Relaxed structures: HfSnS4

A uniaxial stress strained HfSnS4 along [11-20]. Positive strain is tensile. The atoms and the rest of the lattice relaxed, so that the only stress is the imposed one.

HfSnS4 (P-3m1), -1% uniaxial strain along [11-20], relaxed in PBE+D3(BJ):
{"group": "C2/m", "cell": {"a": 6.311, "b": 3.6, "c": 11.618, "beta": 90.15}, "sites": [["Hf", "2c", 0, 0, 0.5], ["S", "4i", 0.1665, 0.5, 0.8714], ["S", "4i", 0.167, 0.5, 0.3752], ["Sn", "2a", 0, 0, 0]]}

HfSnS4 (P-3m1), -0.5% uniaxial strain along [11-20], relaxed in PBE+D3(BJ):
{"group": "C2/m", "cell": {"a": 6.305, "b": 3.618, "c": 11.606, "beta": 90.07}, "sites": [["Hf", "2c", 0, 0, 0.5], ["S", "4i", 0.1666, 0.5, 0.8715], ["S", "4i", 0.1668, 0.5, 0.3754], ["Sn", "2a", 0, 0, 0]]}

HfSnS4 (P-3m1), +0.5% uniaxial strain along [11-20], relaxed in PBE+D3(BJ):
{"group": "C2/m", "cell": {"a": 6.292, "b": 3.655, "c": 11.581, "beta": 90.07}, "sites": [["Hf", "2c", 0, 0, 0.5], ["S", "4i", 0.1665, 0.5, 0.6243], ["S", "4i", 0.1668, 0.5, 0.1283], ["Sn", "2a", 0, 0, 0]]}

HfSnS4 (P-3m1), +1% uniaxial strain along [11-20], relaxed in PBE+D3(BJ):
{"group": "C2/m", "cell": {"a": 6.285, "b": 3.673, "c": 11.568, "beta": 90.15}, "sites": [["Hf", "2c", 0, 0, 0.5], ["S", "4i", 0.1664, 0.5, 0.6242], ["S", "4i", 0.1669, 0.5, 0.1283], ["Sn", "2a", 0, 0, 0]]}

HfSnS4 (P-3m1), +1% uniaxial strain along [11-20], other dimensions held, relaxed in PBE+D3(BJ):
{"group": "C2/m", "cell": {"a": 6.298, "b": 3.673, "c": 11.593, "beta": 90.0}, "sites": [["Hf", "2c", 0, 0, 0.5], ["S", "4i", 0.166, 0.5, 0.3762], ["S", "4i", 0.1665, 0.5, 0.8721], ["Sn", "2a", 0, 0, 0]]}
